Computed properties of Mo3GeSi5 (Imm2)

Mo3GeSi5 was derived from W3GeSi5 (Imm2; itself made from WSi2 by substitution) by replacing W by Mo.

How was it computed?
GPAW relaxed the cell in PBE, with GPAW's PBE PAW data sets, plane waves to 500 eV, Gaussian smearing of 0.1 eV. A copy was also relaxed with the machine-learned potential PET-OMAD-S.

Computing times, on virtual CPUs of a shared server
Method | k-points | One run
PBE (GPAW) | 9×9×9 | 3.1 min on 6 CPUs
PET-OMAD-S | n/a | under 1 s on 1 CPU
One run is the wall time to compute the 9-atom cell from scratch, at fixed geometry with those k-points, plus any analysis of its bands, orbitals and charges, which differs between methods.

The density of states is a broadened average over interpolated bands, and can be 20% or more from the value at the Fermi level itself.

Where are the atoms?
The crystal is orthorhombic, Imm2 (No. 44), with a = 3.239 Å, b = 9.725 Å, c = 7.943 Å. Its sites are Si 2a (0, 0, 0.668), 4d (0, 0.333, 0.336), 4d (0, 0.330, 0.662); Ge 2a (0, 0, 0.334); Mo 2a (0, 0, 0.998), 4d (0, 0.332, 0.003).

What is known of its stability?
At 0 K, PET-OMAD-S finds no imaginary vibration in a supercell of 18 atoms.

What does the calculation predict?
Method | Formation energy (eV/atom) | Volume per atom (Å³) | Bulk modulus (GPa) | Density of states at E_F (states/eV per atom)
PBE | −0.421 | 13.90 | n/a | 0.10
PET-OMAD-S | −0.531 | 13.53 | 196 | n/a

It has no band gap in PBE, and the states at the Fermi level are mainly Mo d.